Relaxed structures: Si3N4

In Si3N4, one Si atom in 12 was replaced by Ga or In. All runs used one cell of 28 atoms, in which the atoms and the lattice relaxed.

Si3N4 (I-43d), relaxed in LDA (VASP):
{"group": "I-43d", "cell": {"a": 6.426}, "sites": [["N", "16c", 0.0308, 0.0308, 0.0308], ["Si", "12b", 0, 0.25, 0.875]]}

Ga substituting for Si in Si3N4 (I-43d), 1 in 12, spin-polarized, relaxed in LDA (VASP):
{"group": "P-4", "cell": {"a": 6.448, "c": 6.51}, "sites": [["Ga", "1c", 0.5, 0.5, 0], ["N", "4h", 0.0342, 0.279, 0.0928], ["N", "4h", 0.0348, 0.2147, 0.6535], ["N", "4h", 0.2194, 0.5301, 0.4015], ["N", "4h", 0.2631, 0.5316, 0.8326], ["Si", "1b", 0, 0, 0.5], ["Si", "2g", 0, 0.5, 0.2455], ["Si", "4h", 0.118, 0.7491, 0.8711], ["Si", "4h", 0.2481, 0.3756, 0.6212]]}

In substituting for Si in Si3N4 (I-43d), 1 in 12, relaxed in LDA (VASP):
{"group": "P-4", "cell": {"a": 6.486, "c": 6.592}, "sites": [["In", "1c", 0.5, 0.5, 0], ["N", "4h", 0.0387, 0.2777, 0.0912], ["N", "4h", 0.0393, 0.2099, 0.6514], ["N", "4h", 0.2202, 0.5299, 0.3968], ["N", "4h", 0.2441, 0.5327, 0.8201], ["Si", "1b", 0, 0, 0.5], ["Si", "2g", 0, 0.5, 0.2417], ["Si", "4h", 0.1086, 0.7504, 0.8674], ["Si", "4h", 0.2453, 0.3745, 0.6148]]}
